Relaxed structures: Si3As4

In Si3As4, one As atom in 16 was replaced by P or Sn. All runs used one cell of 28 atoms, in which the atoms and the lattice relaxed.

P substituting for As in Si3As4 (P-43m), 1 in 16, relaxed in r2SCAN (VASP):
{"group": "R3m", "cell": {"a": 15.002, "c": 9.223}, "sites": [["As", "9b", 0.092, 0.184, 0.9098], ["As", "9b", 0.1483, 0.0741, 0.5742], ["As", "9b", 0.1667, 0.3335, 0.6095], ["As", "18c", 0.0937, 0.4086, 0.9084], ["P", "3a", 0, 0, 0.2647], ["Si", "9b", 0.0811, 0.1623, 0.1683], ["Si", "9b", 0.1664, 0.0832, 0.8329], ["Si", "18c", 0.0835, 0.4161, 0.1668]]}

P substituting for As in Si3As4 (P-43m), 1 in 16, relaxed in PBEsol (GPAW):
{"group": "R3m", "cell": {"a": 14.909, "c": 9.163}, "sites": [["As", "9b", 0.0002, 0.5001, 0.7187], ["As", "9b", 0.0723, 0.1446, 0.4278], ["As", "9b", 0.1874, 0.0937, 0.0918], ["As", "18c", 0.022, 0.2598, 0.7601], ["P", "3a", 0, 0, 0.7294], ["Si", "9b", 0.0832, 0.1664, 0.1673], ["Si", "9b", 0.1622, 0.0811, 0.8316], ["Si", "18c", 0.0009, 0.2506, 0.4998]]}

Sn substituting for As in Si3As4 (P-43m), 1 in 16, relaxed in r2SCAN (VASP):
{"group": "R3m", "cell": {"a": 15.301, "c": 9.108}, "sites": [["As", "9b", 0.0755, 0.1509, 0.4303], ["As", "9b", 0.1669, 0.3337, 0.055], ["As", "9b", 0.1831, 0.0915, 0.0954], ["As", "18c", 0.0138, 0.2606, 0.7611], ["Si", "9b", 0.083, 0.1661, 0.1656], ["Si", "9b", 0.1762, 0.0881, 0.8298], ["Si", "18c", 0.0851, 0.4157, 0.1672], ["Sn", "3a", 0, 0, 0.7026]]}

Sn substituting for As in Si3As4 (P-43m), 1 in 16, relaxed in PBEsol (GPAW):
{"group": "R3m", "cell": {"a": 15.194, "c": 9.043}, "sites": [["As", "9b", 0.0739, 0.1478, 0.4315], ["As", "9b", 0.167, 0.3341, 0.0488], ["As", "9b", 0.1865, 0.0933, 0.0972], ["As", "18c", 0.0179, 0.2627, 0.763], ["Si", "9b", 0.0833, 0.1667, 0.165], ["Si", "9b", 0.177, 0.0885, 0.8297], ["Si", "18c", 0.0853, 0.4158, 0.1671], ["Sn", "3a", 0, 0, 0.7027]]}
